Relaxed structures: LaYTl2S4

Biaxial strain was applied to LaYTl2S4 in the (001) plane. Positive strain is tensile. Indices refer to the conventional cell of the ordered crystal (P2/m). On the hexagonal axes of the simpler crystal in which Y and La aren't told apart, (001) is of the type {0001}. The atoms and the rest of the lattice relaxed, so that the only stress is the imposed one.

LaYTl2S4 (P2/m), relaxed in MS1 (VASP):
{"group": "P2/m", "cell": {"a": 7.225, "b": 4.167, "c": 7.849, "beta": 107.83}, "sites": [["La", "1f", 0, 0.5, 0.5], ["S", "2m", 0.2458, 0, 0.7028], ["S", "2n", 0.2774, 0.5, 0.3007], ["Tl", "1a", 0, 0, 0], ["Tl", "1e", 0.5, 0.5, 0], ["Y", "1g", 0.5, 0, 0.5]]}

LaYTl2S4 (P2/m), relaxed in LDA (CP2K):
{"group": "P2/m", "cell": {"a": 7.028, "b": 4.052, "c": 7.621, "beta": 107.82}, "sites": [["La", "1f", 0, 0.5, 0.5], ["S", "2m", 0.2503, 0, 0.7092], ["S", "2n", 0.278, 0.5, 0.296], ["Tl", "1a", 0, 0, 0], ["Tl", "1e", 0.5, 0.5, 0], ["Y", "1g", 0.5, 0, 0.5]]}

LaYTl2S4 (P2/m), +0.8% biaxial strain in the (001) plane, relaxed in r2SCAN (our DFT code):
{"group": "P2/m", "cell": {"a": 7.25, "b": 4.18, "c": 7.796, "beta": 108.01}, "sites": [["La", "1f", 0, 0.5, 0.5], ["S", "2m", 0.2466, 0, 0.7033], ["S", "2n", 0.2777, 0.5, 0.3004], ["Tl", "1a", 0, 0, 0], ["Tl", "1e", 0.5, 0.5, 0], ["Y", "1g", 0.5, 0, 0.5]]}

LaYTl2S4 (P2/m), +0.8% biaxial strain in the (001) plane, relaxed in PBEsol (our DFT code):
{"group": "P2/m", "cell": {"a": 7.15, "b": 4.123, "c": 7.648, "beta": 108.1}, "sites": [["La", "1f", 0, 0.5, 0.5], ["S", "2m", 0.2474, 0, 0.7059], ["S", "2n", 0.2768, 0.5, 0.2977], ["Tl", "1a", 0, 0, 0], ["Tl", "1e", 0.5, 0.5, 0], ["Y", "1g", 0.5, 0, 0.5]]}

LaYTl2S4 (P2/m), +0.8% biaxial strain in the (001) plane, relaxed in MS1 (VASP):
{"group": "P2/m", "cell": {"a": 7.283, "b": 4.2, "c": 7.809, "beta": 108.09}, "sites": [["La", "1f", 0, 0.5, 0.5], ["S", "2m", 0.2455, 0, 0.7018], ["S", "2n", 0.2774, 0.5, 0.3012], ["Tl", "1a", 0, 0, 0], ["Tl", "1e", 0.5, 0.5, 0], ["Y", "1g", 0.5, 0, 0.5]]}

LaYTl2S4 (P2/m), +0.8% biaxial strain in the (001) plane, relaxed in LDA (CP2K):
{"group": "P2/m", "cell": {"a": 7.085, "b": 4.084, "c": 7.578, "beta": 108.09}, "sites": [["La", "1f", 0, 0.5, 0.5], ["S", "2m", 0.2499, 0, 0.7082], ["S", "2n", 0.2781, 0.5, 0.2966], ["Tl", "1a", 0, 0, 0], ["Tl", "1e", 0.5, 0.5, 0], ["Y", "1g", 0.5, 0, 0.5]]}

LaYTl2S4 (P2/m), +1.6% biaxial strain in the (001) plane, relaxed in r2SCAN (our DFT code):
{"group": "P2/m", "cell": {"a": 7.308, "b": 4.213, "c": 7.755, "beta": 108.27}, "sites": [["La", "1f", 0, 0.5, 0.5], ["S", "2m", 0.2463, 0, 0.7023], ["S", "2n", 0.2778, 0.5, 0.3008], ["Tl", "1a", 0, 0, 0], ["Tl", "1e", 0.5, 0.5, 0], ["Y", "1g", 0.5, 0, 0.5]]}

LaYTl2S4 (P2/m), +1.6% biaxial strain in the (001) plane, relaxed in PBEsol (our DFT code):
{"group": "P2/m", "cell": {"a": 7.206, "b": 4.156, "c": 7.603, "beta": 108.37}, "sites": [["La", "1f", 0, 0.5, 0.5], ["S", "2m", 0.247, 0, 0.7048], ["S", "2n", 0.2769, 0.5, 0.2983], ["Tl", "1a", 0, 0, 0], ["Tl", "1e", 0.5, 0.5, 0], ["Y", "1g", 0.5, 0, 0.5]]}

LaYTl2S4 (P2/m), +1.6% biaxial strain in the (001) plane, relaxed in MS1 (VASP):
{"group": "P2/m", "cell": {"a": 7.341, "b": 4.234, "c": 7.771, "beta": 108.35}, "sites": [["La", "1f", 0, 0.5, 0.5], ["S", "2m", 0.2452, 0, 0.7008], ["S", "2n", 0.2776, 0.5, 0.3017], ["Tl", "1a", 0, 0, 0], ["Tl", "1e", 0.5, 0.5, 0], ["Y", "1g", 0.5, 0, 0.5]]}

LaYTl2S4 (P2/m), +1.6% biaxial strain in the (001) plane, relaxed in LDA (CP2K):
{"group": "P2/m", "cell": {"a": 7.141, "b": 4.117, "c": 7.533, "beta": 108.36}, "sites": [["La", "1f", 0, 0.5, 0.5], ["S", "2m", 0.2495, 0, 0.7072], ["S", "2n", 0.2782, 0.5, 0.2971], ["Tl", "1a", 0, 0, 0], ["Tl", "1e", 0.5, 0.5, 0], ["Y", "1g", 0.5, 0, 0.5]]}

LaYTl2S4 (P2/m), +2.4% biaxial strain in the (001) plane, relaxed in r2SCAN (our DFT code):
{"group": "P2/m", "cell": {"a": 7.365, "b": 4.247, "c": 7.712, "beta": 108.54}, "sites": [["La", "1f", 0, 0.5, 0.5], ["S", "2m", 0.246, 0, 0.7013], ["S", "2n", 0.2779, 0.5, 0.3013], ["Tl", "1a", 0, 0, 0], ["Tl", "1e", 0.5, 0.5, 0], ["Y", "1g", 0.5, 0, 0.5]]}

LaYTl2S4 (P2/m), +2.4% biaxial strain in the (001) plane, relaxed in PBEsol (our DFT code):
{"group": "P2/m", "cell": {"a": 7.263, "b": 4.189, "c": 7.558, "beta": 108.65}, "sites": [["La", "1f", 0, 0.5, 0.5], ["S", "2m", 0.2466, 0, 0.7038], ["S", "2n", 0.277, 0.5, 0.2988], ["Tl", "1a", 0, 0, 0], ["Tl", "1e", 0.5, 0.5, 0], ["Y", "1g", 0.5, 0, 0.5]]}

LaYTl2S4 (P2/m), +2.4% biaxial strain in the (001) plane, relaxed in MS1 (VASP):
{"group": "P2/m", "cell": {"a": 7.398, "b": 4.267, "c": 7.728, "beta": 108.62}, "sites": [["La", "1f", 0, 0.5, 0.5], ["S", "2m", 0.2449, 0, 0.6998], ["S", "2n", 0.2776, 0.5, 0.3022], ["Tl", "1a", 0, 0, 0], ["Tl", "1e", 0.5, 0.5, 0], ["Y", "1g", 0.5, 0, 0.5]]}

LaYTl2S4 (P2/m), +2.4% biaxial strain in the (001) plane, relaxed in LDA (CP2K):
{"group": "P2/m", "cell": {"a": 7.197, "b": 4.149, "c": 7.488, "beta": 108.65}, "sites": [["La", "1f", 0, 0.5, 0.5], ["S", "2m", 0.2491, 0, 0.7062], ["S", "2n", 0.2782, 0.5, 0.2977], ["Tl", "1a", 0, 0, 0], ["Tl", "1e", 0.5, 0.5, 0], ["Y", "1g", 0.5, 0, 0.5]]}

LaYTl2S4 (P2/m), +2.4% biaxial strain in the (001) plane, other dimensions held, relaxed in r2SCAN (our DFT code):
{"group": "P2/m", "cell": {"a": 7.365, "b": 4.247, "c": 7.855, "beta": 108.15}, "sites": [["La", "1f", 0, 0.5, 0.5], ["S", "2m", 0.2453, 0, 0.6996], ["S", "2n", 0.2786, 0.5, 0.3034], ["Tl", "1a", 0, 0, 0], ["Tl", "1e", 0.5, 0.5, 0], ["Y", "1g", 0.5, 0, 0.5]]}

LaYTl2S4 (P2/m), +2.4% biaxial strain in the (001) plane, other dimensions held, relaxed in PBEsol (our DFT code):
{"group": "P2/m", "cell": {"a": 7.263, "b": 4.189, "c": 7.708, "beta": 108.23}, "sites": [["La", "1f", 0, 0.5, 0.5], ["S", "2m", 0.2459, 0, 0.702], ["S", "2n", 0.2778, 0.5, 0.301], ["Tl", "1a", 0, 0, 0], ["Tl", "1e", 0.5, 0.5, 0], ["Y", "1g", 0.5, 0, 0.5]]}

LaYTl2S4 (P2/m), +2.4% biaxial strain in the (001) plane, other dimensions held, relaxed in MS1 (VASP):
{"group": "P2/m", "cell": {"a": 7.398, "b": 4.267, "c": 7.867, "beta": 108.23}, "sites": [["La", "1f", 0, 0.5, 0.5], ["S", "2m", 0.2442, 0, 0.6982], ["S", "2n", 0.2784, 0.5, 0.3043], ["Tl", "1a", 0, 0, 0], ["Tl", "1e", 0.5, 0.5, 0], ["Y", "1g", 0.5, 0, 0.5]]}

LaYTl2S4 (P2/m), +2.4% biaxial strain in the (001) plane, other dimensions held, relaxed in LDA (CP2K):
{"group": "P2/m", "cell": {"a": 7.197, "b": 4.149, "c": 7.638, "beta": 108.22}, "sites": [["La", "1f", 0, 0.5, 0.5], ["S", "2m", 0.2484, 0, 0.7044], ["S", "2n", 0.279, 0.5, 0.2998], ["Tl", "1a", 0, 0, 0], ["Tl", "1e", 0.5, 0.5, 0], ["Y", "1g", 0.5, 0, 0.5]]}
